KCu3O2 (R-3m)

This crystal was built from AgCu3O2 (R-3m; itself made from Cu2O by substitution) by replacing Ag by K.

Structure relaxed by PBEsol in the program GPAW. Also run on that structure: the hybrid HSE06 (VASP). Relaxed separately: the machine-learned potential MACE-MPA-0.

Computing times, on virtual CPUs of a shared server
Method | k-points | One run
PBEsol (GPAW) | 8×8×8 | 3 min on 2 CPUs
TPSS (VASP) | 8×8×8 | not given
HSE06 (VASP) | 4×4×4 | not given
MACE-MPA-0 | n/a | under 1 s on 1 CPU
One run is the wall time to compute the 6-atom cell from scratch, at fixed geometry with those k-points, plus any analysis of its bands, orbitals and charges, which differs between methods.

data_KCu3O2
_symmetry_space_group_name_H-M 'R-3m'
_symmetry_Int_Tables_number 166
_cell_length_a 6.143
_cell_length_b 6.143
_cell_length_c 8.993
_cell_angle_alpha 90
_cell_angle_beta 90
_cell_angle_gamma 120
loop_
_atom_site_label
_atom_site_fract_x
_atom_site_fract_y
_atom_site_fract_z
O1 0 0 0.2173
Cu1 0 0.5 0.5
K1 0 0 0.5

Band gap (eV): PBEsol gives 1.28, HSE06 gives 3.01
Formation energy (eV/atom): PBEsol gives −0.563, MACE-MPA-0 gives −0.693
Volume per atom (Å³): PBEsol gives 16.33, MACE-MPA-0 gives 17.48
Bulk modulus (GPa): MACE-MPA-0 gives 37
Harmonic-mean electron mass (m_e): PBEsol gives 1.415
Harmonic-mean hole mass (m_e): PBEsol gives 3.24

In PBEsol the gap is indirect; the valence edge is mainly Cu d.

At 0 K, MACE-MPA-0 finds it unstable, with imaginary vibration in a supercell of 48 atoms (down to 60i cm⁻¹).